Relaxed structures: TiAl

One point defect at a time was put into TiAl: Al vacancy; Ti-on-Al antisite. The perfect cell has 32 atoms. Its lattice was held, and the atoms relaxed.

A neutral Al vacancy in TiAl (P4/mmm), 32-atom cell, relaxed in r2SCAN (VASP):
{"group": "I4/mmm", "cell": {"a": 11.259, "c": 8.104}, "sites": [["Al", "2b", 0, 0, 0.5], ["Al", "4c", 0, 0.5, 0], ["Al", "8h", 0.25, 0.25, 0.5], ["Al", "8i", 0, 0.2507, 0], ["Al", "8j", 0, 0.2501, 0.5], ["Ti", "16k", 0.1252, 0.3748, 0.25], ["Ti", "16m", 0.1254, 0.1254, 0.2506]]}

A neutral Al vacancy in TiAl (P4/mmm), 32-atom cell, relaxed in PBEsol (VASP):
{"group": "I4/mmm", "cell": {"a": 11.187, "c": 8.062}, "sites": [["Al", "2b", 0, 0, 0.5], ["Al", "4c", 0, 0.5, 0], ["Al", "8h", 0.25, 0.25, 0], ["Al", "8i", 0, 0.2496, 0], ["Al", "8j", 0, 0.2501, 0.5], ["Ti", "16k", 0.1251, 0.3749, 0.25], ["Ti", "16m", 0.1253, 0.1253, 0.2505]]}

A neutral Ti-on-Al antisite in TiAl (P4/mmm), 32-atom cell, relaxed in r2SCAN (VASP):
{"group": "I4/mmm", "cell": {"a": 11.259, "c": 8.104}, "sites": [["Al", "2b", 0, 0, 0.5], ["Al", "4c", 0, 0.5, 0], ["Al", "8h", 0.2499, 0.2499, 0.5], ["Al", "8i", 0, 0.2504, 0], ["Al", "8j", 0, 0.2505, 0.5], ["Ti", "2a", 0, 0, 0], ["Ti", "16k", 0.1244, 0.3756, 0.25], ["Ti", "16m", 0.1249, 0.1249, 0.2469]]}

A neutral Ti-on-Al antisite in TiAl (P4/mmm), 32-atom cell, relaxed in PBEsol (VASP):
{"group": "I4/mmm", "cell": {"a": 11.187, "c": 8.062}, "sites": [["Al", "2b", 0, 0, 0.5], ["Al", "4c", 0, 0.5, 0], ["Al", "8h", 0.2493, 0.2493, 0.5], ["Al", "8i", 0, 0.2506, 0], ["Al", "8j", 0, 0.2502, 0.5], ["Ti", "2a", 0, 0, 0], ["Ti", "16k", 0.1247, 0.3753, 0.25], ["Ti", "16m", 0.1246, 0.1246, 0.2454]]}
